Relaxed structures: NbCo4B2

In NbCo4B2, the spins of the Co atoms were started parallel, alternating in sign from one plane of Co to the next, or absent. Indices refer to the conventional cell of the ordered crystal (Cmmm). The atoms, the lattice and the sizes of the moments relaxed in each state.

NbCo4B2 (Cmmm), no spin, relaxed in PBEsol:
{"group": "Cmmm", "cell": {"a": 3.356, "b": 11.891, "c": 3.358}, "sites": [["B", "4j", 0, 0.4243, 0.5], ["Co", "4i", 0, 0.3248, 0], ["Co", "4j", 0, 0.1771, 0.5], ["Nb", "2a", 0, 0, 0]]}
